Monoclinic Hg3Zn4Te7 from first principles

The starting structure is that of ZnTe (F-43m), with 3/7 of the Zn replaced by Hg in one ordered arrangement.

Our DFT code relaxed the cell in r2SCAN, with our DFT code's soft PAW datasets, plane waves to 500 eV, Gaussian smearing of 0.02 eV. A copy was also relaxed with PBEsol (our DFT code) and the machine-learned potential SevenNet-l3i5.

Computing times, on virtual CPUs of a shared AMD EPYC server
Method | k-points | One run
r2SCAN (our DFT code) | 6×3×3 | 3.6 min on 2 CPUs
r2SCAN (VASP) | 6×3×3 | not given
PBEsol (our DFT code) | 6×3×3 | 3.5 min on 1 CPU
r2SCAN+D4 (VASP) | 6×3×3 | not given
HSE06 (VASP) | 3×2×2 | not given
SevenNet-l3i5 | n/a | under 1 s on 1 CPU
One run is the wall time to compute the 14-atom cell from scratch, at fixed geometry with those k-points, plus any analysis of its bands, orbitals and charges, which differs between methods. Semilocal runs correct the energies, forces and stresses of HSE06 (VASP) for a coarse k-mesh, and a single run's time leaves them out.

Property | Method and value
Formation energy (eV/atom) | r2SCAN gives −0.395, PBEsol gives −0.280, SevenNet-l3i5 gives −0.339
Bulk modulus (GPa) | PBEsol gives 46, SevenNet-l3i5 gives 39
Shear modulus (GPa) | PBEsol gives 19, SevenNet-l3i5 gives 16

At 0 K, PBEsol finds no imaginary vibration at the zone centre.

The crystal is monoclinic (Cm). Its primitive cell in extended XYZ format, in Å:
14
Lattice="0 -4.45 0 -9.7497 2.225 0.0011 4.1063 0 -10.1069" pbc="T T T"
Zn -1.685 -2.225 -6.44
Zn -4.16 0 -3.608
Zn -6.639 -2.225 -0.71
Zn -4.996 0 -7.989
Te -0.704 -2.225 -8.901
Te -3.137 0 -6.076
Te -5.578 -2.225 -3.154
Te -8.074 0 -0.34
Te -6.436 -2.225 -7.696
Te 0.42 -2.225 -4.839
Te -2.182 0 -1.861
Hg 0.986 0 -9.307
Hg -7.617 -2.225 -5.125
Hg -0.479 -2.225 -2.165

Zn has 4 Te at 2.64 to 2.68 Å; Hg has 4 Te at 2.82 to 2.84 Å.